Relaxed structures: Zn2SSe

Biaxial strain was applied to Zn2SSe in the (001) plane. Positive strain is tensile. The atoms and the rest of the lattice relaxed, so that the only stress is the imposed one.

Zn2SSe (P-4m2), relaxed in r2SCAN+D3(BJ) (GPAW):
{"group": "P-4m2", "cell": {"a": 3.881, "c": 5.485}, "sites": [["S", "1a", 0, 0, 0], ["Se", "1c", 0.5, 0.5, 0.5], ["Zn", "2g", 0, 0.5, 0.2369]]}

Zn2SSe (P-4m2), +1.5% biaxial strain in the (001) plane, relaxed in PBEsol (Quantum ESPRESSO):
{"group": "P-4m2", "cell": {"a": 3.941, "c": 5.389}, "sites": [["S", "1a", 0, 0, 0], ["Se", "1c", 0.5, 0.5, 0.5], ["Zn", "2g", 0, 0.5, 0.2364]]}

Zn2SSe (P-4m2), +1.5% biaxial strain in the (001) plane, relaxed in PBE+D3(BJ) (VASP):
{"group": "P-4m2", "cell": {"a": 3.962, "c": 5.413}, "sites": [["S", "1a", 0, 0, 0], ["Se", "1c", 0.5, 0.5, 0.5], ["Zn", "2g", 0, 0.5, 0.2364]]}

Zn2SSe (P-4m2), +1.5% biaxial strain in the (001) plane, relaxed in r2SCAN+D3(BJ) (GPAW):
{"group": "P-4m2", "cell": {"a": 3.939, "c": 5.385}, "sites": [["S", "1a", 0, 0, 0], ["Se", "1c", 0.5, 0.5, 0.5], ["Zn", "2g", 0, 0.5, 0.2367]]}

Zn2SSe (P-4m2), +1.5% biaxial strain in the (001) plane, relaxed in LDA (CP2K):
{"group": "P-4m2", "cell": {"a": 3.911, "c": 5.348}, "sites": [["S", "1a", 0, 0, 0], ["Se", "1c", 0.5, 0.5, 0.5], ["Zn", "2g", 0, 0.5, 0.2361]]}

Zn2SSe (P-4m2), +3% biaxial strain in the (001) plane, relaxed in PBEsol (Quantum ESPRESSO):
{"group": "P-4m2", "cell": {"a": 4.0, "c": 5.285}, "sites": [["S", "1a", 0, 0, 0], ["Se", "1c", 0.5, 0.5, 0.5], ["Zn", "2g", 0, 0.5, 0.2361]]}

Zn2SSe (P-4m2), +3% biaxial strain in the (001) plane, relaxed in PBE+D3(BJ) (VASP):
{"group": "P-4m2", "cell": {"a": 4.02, "c": 5.306}, "sites": [["S", "1a", 0, 0, 0], ["Se", "1c", 0.5, 0.5, 0.5], ["Zn", "2g", 0, 0.5, 0.236]]}

Zn2SSe (P-4m2), +3% biaxial strain in the (001) plane, relaxed in r2SCAN+D3(BJ) (GPAW):
{"group": "P-4m2", "cell": {"a": 3.997, "c": 5.281}, "sites": [["S", "1a", 0, 0, 0], ["Se", "1c", 0.5, 0.5, 0.5], ["Zn", "2g", 0, 0.5, 0.2365]]}

Zn2SSe (P-4m2), +3% biaxial strain in the (001) plane, relaxed in LDA (CP2K):
{"group": "P-4m2", "cell": {"a": 3.968, "c": 5.245}, "sites": [["S", "1a", 0, 0, 0], ["Se", "1c", 0.5, 0.5, 0.5], ["Zn", "2g", 0, 0.5, 0.2359]]}

Zn2SSe (P-4m2), +4.5% biaxial strain in the (001) plane, relaxed in PBEsol (Quantum ESPRESSO):
{"group": "P-4m2", "cell": {"a": 4.058, "c": 5.178}, "sites": [["S", "1a", 0, 0, 0], ["Se", "1c", 0.5, 0.5, 0.5], ["Zn", "2g", 0, 0.5, 0.2358]]}

Zn2SSe (P-4m2), +4.5% biaxial strain in the (001) plane, relaxed in PBE+D3(BJ) (VASP):
{"group": "P-4m2", "cell": {"a": 4.079, "c": 5.195}, "sites": [["S", "1a", 0, 0, 0], ["Se", "1c", 0.5, 0.5, 0.5], ["Zn", "2g", 0, 0.5, 0.2356]]}

Zn2SSe (P-4m2), +4.5% biaxial strain in the (001) plane, relaxed in r2SCAN+D3(BJ) (GPAW):
{"group": "P-4m2", "cell": {"a": 4.055, "c": 5.175}, "sites": [["S", "1a", 0, 0, 0], ["Se", "1c", 0.5, 0.5, 0.5], ["Zn", "2g", 0, 0.5, 0.2362]]}

Zn2SSe (P-4m2), +4.5% biaxial strain in the (001) plane, relaxed in LDA (CP2K):
{"group": "P-4m2", "cell": {"a": 4.026, "c": 5.14}, "sites": [["S", "1a", 0, 0, 0], ["Se", "1c", 0.5, 0.5, 0.5], ["Zn", "2g", 0, 0.5, 0.2357]]}

Zn2SSe (P-4m2), +4.5% biaxial strain in the (001) plane, other dimensions held, relaxed in PBEsol (Quantum ESPRESSO):
{"group": "P-4m2", "cell": {"a": 4.058, "c": 5.49}, "sites": [["S", "1a", 0, 0, 0], ["Se", "1c", 0.5, 0.5, 0.5], ["Zn", "2g", 0, 0.5, 0.2371]]}

Zn2SSe (P-4m2), +4.5% biaxial strain in the (001) plane, other dimensions held, relaxed in PBE+D3(BJ) (VASP):
{"group": "P-4m2", "cell": {"a": 4.079, "c": 5.516}, "sites": [["S", "1a", 0, 0, 0], ["Se", "1c", 0.5, 0.5, 0.5], ["Zn", "2g", 0, 0.5, 0.2368]]}

Zn2SSe (P-4m2), +4.5% biaxial strain in the (001) plane, other dimensions held, relaxed in r2SCAN+D3(BJ) (GPAW):
{"group": "P-4m2", "cell": {"a": 4.055, "c": 5.485}, "sites": [["S", "1a", 0, 0, 0], ["Se", "1c", 0.5, 0.5, 0.5], ["Zn", "2g", 0, 0.5, 0.2374]]}

Zn2SSe (P-4m2), +4.5% biaxial strain in the (001) plane, other dimensions held, relaxed in LDA (CP2K):
{"group": "P-4m2", "cell": {"a": 4.026, "c": 5.449}, "sites": [["S", "1a", 0, 0, 0], ["Se", "1c", 0.5, 0.5, 0.5], ["Zn", "2g", 0, 0.5, 0.2368]]}
